Relaxed structures: Sr2MgZn

In Sr2MgZn, one Mg atom in 7 was replaced by Ca, Cu or Sn. All runs used one cell of 28 atoms, in which the atoms and the lattice relaxed.

Sr2MgZn (R3m), relaxed in PBEsol (our DFT code):
{"group": "R3m", "cell": {"a": 4.739, "c": 22.613}, "sites": [["Mg", "3a", 0, 0, 0.4246], ["Sr", "3a", 0, 0, 0.0003], ["Sr", "3a", 0, 0, 0.183], ["Zn", "3a", 0, 0, 0.7584]]}

Sr2MgZn (R3m), relaxed in GAM (VASP) (doubtful: it relaxed to a cell whose proportions differ from the given one's by over 8%):
{"group": "R3m", "cell": {"a": 4.911, "c": 21.182}, "sites": [["Mg", "3a", 0, 0, 0.4253], ["Sr", "3a", 0, 0, 0.1916], ["Sr", "3a", 0, 0, 0.9921], ["Zn", "3a", 0, 0, 0.7571]]}

Sr2MgZn (R3m), relaxed in r2SCAN (our DFT code):
{"group": "R3m", "cell": {"a": 4.765, "c": 23.541}, "sites": [["Mg", "3a", 0, 0, 0.4246], ["Sr", "3a", 0, 0, 0.0009], ["Sr", "3a", 0, 0, 0.1822], ["Zn", "3a", 0, 0, 0.7584]]}

Sr2MgZn (R3m), relaxed in HSE06 (our DFT code):
{"group": "R3m", "cell": {"a": 4.843, "c": 23.269}, "sites": [["Mg", "3a", 0, 0, 0.5755], ["Sr", "3a", 0, 0, 0.8177], ["Sr", "3a", 0, 0, 0.9991], ["Zn", "3a", 0, 0, 0.2416]]}

Ca substituting for Mg in Sr2MgZn (R3m), 1 in 7, relaxed in PBEsol (our DFT code):
{"group": "R3", "cell": {"a": 12.632, "c": 22.653}, "sites": [["Ca", "3a", 0, 0, 0.4313], ["Mg", "9b", 0.0475, 0.8085, 0.1063], ["Mg", "9b", 0.1449, 0.4321, 0.4262], ["Sr", "3a", 0, 0, 0.6668], ["Sr", "3a", 0, 0, 0.8529], ["Sr", "9b", 0.0436, 0.7929, 0.337], ["Sr", "9b", 0.0646, 0.8068, 0.5253], ["Sr", "9b", 0.1366, 0.4205, 0.8601], ["Sr", "9b", 0.153, 0.4408, 0.6771], ["Zn", "3a", 0, 0, 0.1089], ["Zn", "9b", 0.049, 0.8109, 0.7629], ["Zn", "9b", 0.131, 0.4166, 0.0972]]}

Ca substituting for Mg in Sr2MgZn (R3m), 1 in 7, relaxed in HSE06 (our DFT code):
{"group": "R3", "cell": {"a": 12.888, "c": 23.442}, "sites": [["Ca", "3a", 0, 0, 0.0027], ["Mg", "9b", 0.048, 0.8094, 0.6766], ["Mg", "9b", 0.1466, 0.4327, 0.999], ["Sr", "3a", 0, 0, 0.2394], ["Sr", "3a", 0, 0, 0.4252], ["Sr", "9b", 0.0447, 0.7916, 0.9091], ["Sr", "9b", 0.0629, 0.804, 0.0964], ["Sr", "9b", 0.1384, 0.4219, 0.4308], ["Sr", "9b", 0.1517, 0.4388, 0.2484], ["Zn", "3a", 0, 0, 0.6791], ["Zn", "9b", 0.0504, 0.8116, 0.3345], ["Zn", "9b", 0.1289, 0.4157, 0.6687]]}

Cu substituting for Mg in Sr2MgZn (R3m), 1 in 7, relaxed in PBEsol (our DFT code):
{"group": "R3", "cell": {"a": 12.372, "c": 22.769}, "sites": [["Cu", "3a", 0, 0, 0.4328], ["Mg", "9b", 0.0503, 0.8096, 0.0953], ["Mg", "9b", 0.1417, 0.4247, 0.4362], ["Sr", "3a", 0, 0, 0.6791], ["Sr", "3a", 0, 0, 0.8596], ["Sr", "9b", 0.0391, 0.8186, 0.5221], ["Sr", "9b", 0.0471, 0.8235, 0.3428], ["Sr", "9b", 0.1381, 0.4207, 0.672], ["Sr", "9b", 0.1478, 0.4333, 0.8556], ["Zn", "3a", 0, 0, 0.0924], ["Zn", "9b", 0.0482, 0.8092, 0.7679], ["Zn", "9b", 0.1539, 0.4429, 0.0988]]}

Cu substituting for Mg in Sr2MgZn (R3m), 1 in 7, relaxed in r2SCAN (our DFT code):
{"group": "R3", "cell": {"a": 12.396, "c": 23.875}, "sites": [["Cu", "3a", 0, 0, 0.7104], ["Mg", "9b", 0.0487, 0.2417, 0.375], ["Mg", "9b", 0.1437, 0.7175, 0.7125], ["Sr", "3a", 0, 0, 0.2854], ["Sr", "3a", 0, 0, 0.4651], ["Sr", "9b", 0.0492, 0.2356, 0.953], ["Sr", "9b", 0.051, 0.2421, 0.1366], ["Sr", "9b", 0.1516, 0.7085, 0.2882], ["Sr", "9b", 0.1545, 0.7137, 0.4662], ["Zn", "3a", 0, 0, 0.0478], ["Zn", "9b", 0.0444, 0.2223, 0.7108], ["Zn", "9b", 0.142, 0.7141, 0.0425]]}

Cu substituting for Mg in Sr2MgZn (R3m), 1 in 7, relaxed in HSE06 (our DFT code):
{"group": "R3", "cell": {"a": 12.618, "c": 23.557}, "sites": [["Cu", "3a", 0, 0, 0.7103], ["Mg", "9b", 0.0499, 0.2414, 0.374], ["Mg", "9b", 0.1427, 0.716, 0.7133], ["Sr", "3a", 0, 0, 0.2841], ["Sr", "3a", 0, 0, 0.4647], ["Sr", "9b", 0.0475, 0.2342, 0.9535], ["Sr", "9b", 0.0498, 0.2444, 0.1369], ["Sr", "9b", 0.1508, 0.7074, 0.2877], ["Sr", "9b", 0.1545, 0.714, 0.4666], ["Zn", "3a", 0, 0, 0.0494], ["Zn", "9b", 0.0449, 0.2252, 0.7109], ["Zn", "9b", 0.1432, 0.7151, 0.0421]]}

Sn substituting for Mg in Sr2MgZn (R3m), 1 in 7, relaxed in PBEsol (our DFT code):
{"group": "R3", "cell": {"a": 12.478, "c": 22.765}, "sites": [["Mg", "9b", 0.0485, 0.2389, 0.6612], ["Mg", "9b", 0.1415, 0.7128, 0.9994], ["Sn", "3a", 0, 0, 0.9882], ["Sr", "3a", 0, 0, 0.5706], ["Sr", "3a", 0, 0, 0.7536], ["Sr", "9b", 0.0456, 0.2413, 0.4223], ["Sr", "9b", 0.046, 0.2337, 0.2403], ["Sr", "9b", 0.1406, 0.7103, 0.5699], ["Sr", "9b", 0.1535, 0.7143, 0.7533], ["Zn", "3a", 0, 0, 0.3355], ["Zn", "9b", 0.0488, 0.239, 0.9954], ["Zn", "9b", 0.1425, 0.713, 0.3301]]}

Sn substituting for Mg in Sr2MgZn (R3m), 1 in 7, relaxed in r2SCAN (our DFT code):
{"group": "R3", "cell": {"a": 12.552, "c": 23.66}, "sites": [["Mg", "9b", 0.0477, 0.2389, 0.6609], ["Mg", "9b", 0.1414, 0.7122, 0.9987], ["Sn", "3a", 0, 0, 0.9923], ["Sr", "3a", 0, 0, 0.5714], ["Sr", "3a", 0, 0, 0.7514], ["Sr", "9b", 0.0459, 0.2341, 0.2406], ["Sr", "9b", 0.0463, 0.2407, 0.4211], ["Sr", "9b", 0.1442, 0.7105, 0.5717], ["Sr", "9b", 0.1518, 0.715, 0.7528], ["Zn", "3a", 0, 0, 0.3347], ["Zn", "9b", 0.0494, 0.2394, 0.9964], ["Zn", "9b", 0.1417, 0.7121, 0.3289]]}

Sn substituting for Mg in Sr2MgZn (R3m), 1 in 7, relaxed in HSE06 (our DFT code):
{"group": "R3", "cell": {"a": 12.724, "c": 23.447}, "sites": [["Mg", "9b", 0.0456, 0.8082, 0.0957], ["Mg", "9b", 0.1422, 0.4277, 0.4348], ["Sn", "3a", 0, 0, 0.4384], ["Sr", "3a", 0, 0, 0.6767], ["Sr", "3a", 0, 0, 0.8579], ["Sr", "9b", 0.0432, 0.8095, 0.5242], ["Sr", "9b", 0.0483, 0.8203, 0.3425], ["Sr", "9b", 0.1371, 0.4248, 0.6735], ["Sr", "9b", 0.1462, 0.4341, 0.8545], ["Zn", "3a", 0, 0, 0.0921], ["Zn", "9b", 0.0453, 0.8086, 0.7659], ["Zn", "9b", 0.1439, 0.4279, 0.0995]]}
